Relaxed structures: MgLa2Au3Ga4

One point defect at a time was put into MgLa2Au3Ga4: Ga vacancy (site 3 of 3); Mg interstitial; C interstitial. The perfect cell has 30 atoms. Its lattice was held, and the atoms relaxed.

MgLa2Au3Ga4 (P-4m2), relaxed in r2SCAN:
{"group": "P-4m2", "cell": {"a": 4.38, "c": 11.006}, "sites": [["Au", "1b", 0.5, 0.5, 0], ["Au", "2g", 0, 0.5, 0.3724], ["Ga", "1c", 0.5, 0.5, 0.5], ["Ga", "1d", 0, 0, 0.5], ["Ga", "2g", 0, 0.5, 0.1422], ["La", "2g", 0, 0.5, 0.7427], ["Mg", "1a", 0, 0, 0]]}

MgLa2Au3Ga4 (P-4m2), relaxed in PBEsol:
{"group": "P-4m2", "cell": {"a": 4.332, "c": 10.989}, "sites": [["Au", "1b", 0.5, 0.5, 0], ["Au", "2g", 0, 0.5, 0.371], ["Ga", "1c", 0.5, 0.5, 0.5], ["Ga", "1d", 0, 0, 0.5], ["Ga", "2g", 0, 0.5, 0.1427], ["La", "2g", 0, 0.5, 0.7414], ["Mg", "1a", 0, 0, 0]]}

A neutral Ga vacancy (site 3 of 3) in MgLa2Au3Ga4 (P-4m2), 30-atom cell, relaxed in r2SCAN:
29
Lattice="4.3797 4.3797 0 -8.7594 4.3797 0 0 0 11.0065" pbc="T T T"
Au -2.275 2.21 0.068
Au -6.485 6.55 0.068
Ga -6.619 4.348 1.537
Ga -2.14 4.411 1.537
Ga 2.19 4.38 1.556
La -4.359 6.569 2.812
La -0.02 6.571 2.812
La 0 2.19 2.899
Au -6.578 4.391 4.088
Au -2.181 4.368 4.088
Au 2.19 4.38 4.118
Ga -2.205 2.198 5.527
Ga -4.38 4.38 5.488
Ga -0.012 4.391 5.535
Ga -6.554 6.561 5.527
Ga -2.19 6.57 5.499
Ga -4.368 8.748 5.535
Au -4.4 2.209 6.95
Au 0 2.19 6.978
Au -4.36 6.551 6.95
La -6.544 4.396 8.142
La -2.216 4.363 8.142
La 2.19 4.38 8.067
Ga -0.006 6.376 9.518
Ga -4.374 6.764 9.518
Mg -0.028 0.478 10.868
Mg 0.028 3.902 10.868
Mg -4.38 4.38 10.966
Au -2.19 6.57 11.005

A neutral Ga vacancy (site 3 of 3) in MgLa2Au3Ga4 (P-4m2), 30-atom cell, relaxed in PBEsol:
29
Lattice="4.332 4.332 0 -8.664 4.332 0 0 0 10.9887" pbc="T T T"
Au -2.286 2.179 0.081
Au -6.378 6.485 0.081
Ga -6.575 4.293 1.531
Ga -2.089 4.371 1.531
Ga 2.166 4.332 1.562
La -4.348 2.174 2.844
La -4.316 6.49 2.844
La 0 2.166 2.88
Au -6.511 4.35 4.061
Au -2.153 4.314 4.061
Au 2.166 4.332 4.109
Ga 0.015 0.038 5.539
Ga -2.125 2.178 5.542
Ga 2.125 2.154 5.542
Ga -4.332 4.332 5.47
Ga -0.015 4.294 5.539
Ga -2.166 6.498 5.478
Au -4.339 2.17 6.922
Au -4.325 6.494 6.922
Au 0 2.166 7.133
La 2.166 4.332 8.046
La -6.456 4.335 8.109
La -2.208 4.329 8.109
Ga -0.011 6.311 9.476
Ga -4.321 6.685 9.476
Mg -0.032 0.486 10.797
Mg 0.032 3.846 10.797
Mg -4.332 4.332 10.943
Au -2.166 6.498 10.973

A neutral Mg interstitial in MgLa2Au3Ga4 (P-4m2), 30-atom cell, relaxed in r2SCAN:
31
Lattice="4.3797 4.3797 0 -8.7594 4.3797 0 0 0 11.0065" pbc="T T T"
Mg -4.45 4.309 0.123
Au -2.26 6.499 0.078
Mg -0.071 2.119 0.758
Ga -2.167 4.244 1.596
Ga 2.119 4.309 1.578
Ga -6.734 4.374 1.596
La -4.452 6.513 2.891
La -0.069 6.485 2.891
La -0.071 2.119 3.525
Au -6.603 4.288 4.123
Au -2.298 4.33 4.123
Au 2.119 4.309 4.155
Ga -4.45 4.309 5.531
Ga -2.26 6.499 5.511
Ga -2.377 2.133 5.571
Ga -0.09 4.422 5.561
Ga -6.524 6.485 5.571
Ga -4.431 8.576 5.561
Au -0.071 2.119 6.799
Au -4.398 6.465 6.944
Au -0.123 6.532 6.944
La -6.66 4.347 8.181
La -2.241 4.271 8.181
La 2.119 4.309 8.177
Ga -0.071 2.119 9.276
Ga -4.583 2.317 9.38
Ga -4.318 6.301 9.38
Au -2.501 2.129 10.93
Mg -0.093 4.633 10.904
Au -6.399 6.49 10.93
Mg -4.428 8.365 10.904

A neutral Mg interstitial in MgLa2Au3Ga4 (P-4m2), 30-atom cell, relaxed in PBEsol:
31
Lattice="4.332 4.332 0 -8.664 4.332 0 0 0 10.9887" pbc="T T T"
Mg -4.402 4.262 0.15
Au -2.236 6.428 0.096
Mg -0.07 2.096 0.816
Ga -2.127 4.189 1.594
Ga -6.677 4.335 1.594
Ga 2.096 4.262 1.578
La -4.406 6.448 2.885
La -0.066 6.408 2.885
La -0.07 2.096 3.557
Au -6.528 4.243 4.099
Au -2.276 4.281 4.099
Au 2.096 4.262 4.141
Ga -4.402 4.262 5.523
Ga -2.236 6.428 5.495
Ga -2.357 2.113 5.567
Ga -0.094 4.376 5.556
Ga -6.447 6.411 5.567
Ga -4.378 8.48 5.556
Au -0.07 2.096 6.812
Au -4.341 6.393 6.951
Au -0.13 6.463 6.951
La 2.096 4.262 8.135
La -2.211 4.215 8.155
La -6.592 4.309 8.155
Ga -0.07 2.096 9.288
Ga -4.553 2.318 9.369
Ga -4.251 6.207 9.369
Au -2.45 2.109 10.868
Mg -0.081 4.57 10.854
Au -6.354 6.416 10.868
Mg -4.391 8.286 10.854

A neutral C interstitial in MgLa2Au3Ga4 (P-4m2), 30-atom cell, relaxed in r2SCAN:
31
Lattice="4.3797 4.3797 0 -8.7594 4.3797 0 0 0 11.0065" pbc="T T T"
Au -2.172 2.218 0.017
Au -2.133 6.6 0.017
Mg -4.48 4.407 0.055
Mg 0.176 4.411 0.055
Ga -2.152 4.409 1.51
Ga -6.69 4.4 1.664
Ga 2.385 4.417 1.664
C -8.722 4.409 1.926
La -4.342 2.219 2.874
La 0.059 2.228 2.915
La -4.364 6.59 2.915
Au -2.152 4.409 4.051
Au -6.487 4.379 4.237
Au 2.183 4.439 4.237
Ga -2.158 2.271 5.543
Ga -2.146 6.547 5.543
Ga -6.532 6.599 5.547
Ga -8.722 4.409 5.62
Ga -4.261 4.379 5.562
Ga -0.043 4.439 5.562
Au 0.033 2.259 6.929
Au -4.337 6.559 6.929
Au -4.342 2.219 6.958
La -6.52 4.406 8.158
La 2.216 4.412 8.158
La -2.152 4.409 8.291
Ga 0.024 2.282 9.432
Ga -4.328 6.536 9.432
Ga -4.342 2.219 9.473
Mg -8.722 4.409 10.821
Au -6.532 6.599 11.003

A neutral C interstitial in MgLa2Au3Ga4 (P-4m2), 30-atom cell, relaxed in PBEsol:
31
Lattice="4.332 4.332 0 -8.664 4.332 0 0 0 10.9887" pbc="T T T"
Au -2.143 2.199 0.02
Au -6.461 6.527 0.001
Au -2.114 6.523 0.02
Mg -4.408 4.354 0.062
Mg 0.151 4.368 0.062
Ga -2.129 4.361 1.535
Ga -6.599 4.352 1.655
Ga 2.342 4.37 1.655
C -8.627 4.361 1.93
La -4.295 2.195 2.881
La 0.059 2.21 2.918
La -4.316 6.512 2.918
Au -2.129 4.361 4.053
Au -6.424 4.333 4.201
Au 2.166 4.389 4.201
Ga -2.132 2.237 5.536
Ga -6.461 6.527 5.534
Ga -2.125 6.485 5.536
Ga -4.23 4.335 5.553
Ga -8.627 4.361 5.597
Ga -0.027 4.387 5.553
Au 0.037 2.228 6.931
Au -4.294 6.493 6.931
Au -4.295 2.195 6.957
La -6.454 4.358 8.14
La 2.196 4.364 8.14
La -2.129 4.361 8.25
Ga 0.022 2.267 9.414
Ga -4.28 6.455 9.414
Ga -4.295 2.195 9.451
Mg -8.627 4.361 10.804
